Sc4ZrN5 (Immm)

The starting structure is a calculated one from the Alexandria database (agm006104446).

Structure relaxed by r2SCAN in our DFT code. Relaxed separately: PBEsol (our DFT code) and the machine-learned potential PET-MAD-S 1.6.

Computing times, on virtual CPUs of a shared AMD EPYC server
Method | k-points | One run
r2SCAN (our DFT code) | 10×10×10 | 1.7 min on 1 CPU
r2SCAN (VASP) | 10×10×10 | not given
PBEsol (our DFT code) | 10×10×10 | 78 s on 1 CPU
r2SCAN+SOC (our DFT code) | 10×10×10 | 2.1 min on 4 CPUs
HSE06 (our DFT code) | 10×10×10 | 92 s on 16 CPUs
HSE12s (our DFT code) | 10×10×10 | 75 s on 16 CPUs
PET-MAD-S 1.6 | n/a | under 1 s on 1 CPU
One run is the wall time to compute the 10-atom cell from scratch, at fixed geometry with those k-points, plus any analysis of its bands, orbitals and charges, which differs between methods.

The density of states is a broadened average over interpolated bands, and can be 20% or more from the value at the Fermi level itself.

data_Sc4ZrN5
_symmetry_space_group_name_H-M 'Immm'
_symmetry_Int_Tables_number 71
_cell_length_a 3.193
_cell_length_b 4.509
_cell_length_c 15.967
_cell_angle_alpha 90
_cell_angle_beta 90
_cell_angle_gamma 90
loop_
_atom_site_label
_atom_site_fract_x
_atom_site_fract_y
_atom_site_fract_z
N1 0 0.5 0
N2 0.5 0 0.0994
N3 0 0.5 0.2
Sc1 0 0 0.2013
Sc2 0 0 0.3977
Zr1 0 0 0

Property | r2SCAN | PBEsol | PET-MAD-S 1.6
Formation energy (eV/atom) | −2.185 | −2.086 | −2.207
Volume per atom (Å³) | 11.49 | 11.25 | 11.45
Bulk modulus (GPa) | n/a | 225 | 206
Density of states at E_F (states/eV per atom) | 0.14 | 0.14 | n/a
Shear modulus (GPa) | n/a | 173 | 170
Debye temperature from elasticity (K) | n/a | 859 | 852
Highest phonon at Γ (cm⁻¹) | n/a | 568 | 581

It has no band gap in r2SCAN, and the states at the Fermi level are mainly Sc d and Zr d. It has none in HSE06 or HSE12s either.

At 0 K, PBEsol finds no imaginary vibration at the zone centre.